Relaxed structures: TiSi3C4

One point defect at a time was put into TiSi3C4: Si vacancy (site 2 of 2); Ti vacancy. The perfect cell has 32 atoms. Its lattice was held, and the atoms relaxed.

TiSi3C4 (Pmm2), relaxed in PBEsol (GPAW):
{"group": "Pmm2", "cell": {"a": 3.126, "b": 6.32, "c": 4.463}, "sites": [["C", "1c", 0.5, 0, 0.5068], ["C", "1d", 0.5, 0.5, 0.4712], ["C", "2g", 0, 0.2355, 0.0097], ["Si", "1a", 0, 0, 0.7503], ["Si", "2h", 0.5, 0.2438, 0.25], ["Ti", "1b", 0, 0.5, 0.7523]]}

A neutral Si vacancy (site 2 of 2) in TiSi3C4 (Pmm2), 32-atom cell, spin-polarized, relaxed in PBEsol (GPAW):
{"group": "Fmm2", "cell": {"a": 12.503, "b": 12.64, "c": 8.926}, "sites": [["C", "8c", 0, 0.0651, 0.9865], ["C", "8c", 0, 0.1269, 0.5033], ["C", "8d", 0.1278, 0, 0.7339], ["C", "8d", 0.1391, 0, 0.2697], ["C", "16e", 0.1188, 0.2487, 0.7639], ["C", "16e", 0.2444, 0.1202, 0.9954], ["Si", "4a", 0, 0, 0.6196], ["Si", "8d", 0.2453, 0, 0.121], ["Si", "16e", 0.1234, 0.1155, 0.8684], ["Si", "16e", 0.1241, 0.1257, 0.3815], ["Ti", "8b", 0.25, 0.25, 0.1287], ["Ti", "8c", 0, 0.2218, 0.1162]]}

A neutral Ti vacancy in TiSi3C4 (Pmm2), 32-atom cell, relaxed in PBEsol (GPAW):
{"group": "Fmm2", "cell": {"a": 12.503, "b": 12.64, "c": 8.926}, "sites": [["C", "8c", 0, 0.1252, 0.2297], ["C", "8c", 0, 0.1548, 0.7554], ["C", "8d", 0.0632, 0, 0.5619], ["C", "8d", 0.1349, 0, 0.9904], ["C", "16e", 0.1272, 0.245, 0.4958], ["C", "16e", 0.2484, 0.1278, 0.2426], ["Si", "8b", 0.25, 0.25, 0.37], ["Si", "8c", 0, 0.2323, 0.3811], ["Si", "16e", 0.1193, 0.1314, 0.6364], ["Si", "16e", 0.1261, 0.1247, 0.1129], ["Ti", "4a", 0, 0, 0.8423], ["Ti", "8d", 0.224, 0, 0.3781]]}
